Crystal record: Sn2Hg3Se2Te3 (Imm2)

Sn2Hg3Se2Te3 was built from Sn2Ge3Se2Te3 (Imm2; itself made from GeTe by substitution) by replacing Ge by Hg.

How was it computed?
Structure relaxed by PBEsol in our DFT code. Also run on that structure: MVS (VASP). Relaxed separately: the machine-learned potential PET-OMAD-S and r2SCAN (our DFT code).

Computing times, on virtual CPUs of a shared AMD EPYC server
Method | k-points | One run
PBEsol (our DFT code) | 8×8×8 | 2 min on 2 CPUs
MVS (VASP) | 8×8×8 | not given
r2SCAN (our DFT code) | 8×8×8 | 98 s on 2 CPUs
HSE06 (our DFT code) | 5×5×5 | 67 s on 8 CPUs
HSEsol (our DFT code) | 5×5×5 | 73 s on 8 CPUs
PET-OMAD-S | n/a | under 1 s on 1 CPU
One run is the wall time to compute the 10-atom cell from scratch, at fixed geometry with those k-points, plus any analysis of its bands, orbitals and charges, which differs between methods.

A machine-learned potential finds that this structure, once disturbed, distorts and gains at least 31 meV per atom. MVS is the meta-GGA “made very simple”, a forerunner of SCAN. The density of states is a broadened average over interpolated bands, and can be 20% or more from the value at the Fermi level itself.

What does the calculation predict?
Property | Method and value
Formation energy (eV/atom) | PBEsol gives −0.193, PET-OMAD-S gives −0.195, r2SCAN gives −0.185
Volume per atom (Å³) | PBEsol gives 26.66, PET-OMAD-S gives 26.57, r2SCAN gives 27.79
Density of states at E_F (states/eV per atom) | PBEsol gives 0.31, MVS gives 0.20, r2SCAN gives 0.28

It has no band gap in PBEsol.

What is known of its stability?
At 0 K, PET-OMAD-S finds a vibration that is very soft or unstable.

Where are the atoms?
The crystal is orthorhombic (Imm2). Its primitive cell in POSCAR format:
Sn2Hg3Se2Te3
1.0
0 0 -4.2184
0 5.9832 0
10.5639 -2.9916 2.1092
Hg Se Sn Te
3 2 2 3
Direct
0.5995 0.5995 0.199
0.2097 0.2097 0.4194
0.3951 0.3951 0.7903
0.1999 0.6999 0.3998
0.7973 0.2973 0.5947
0.0035 0.0035 0.0069
0.7888 0.7888 0.5776
0.9993 0.4993 0.9986
0.6086 0.1086 0.2172
0.3983 0.8983 0.7965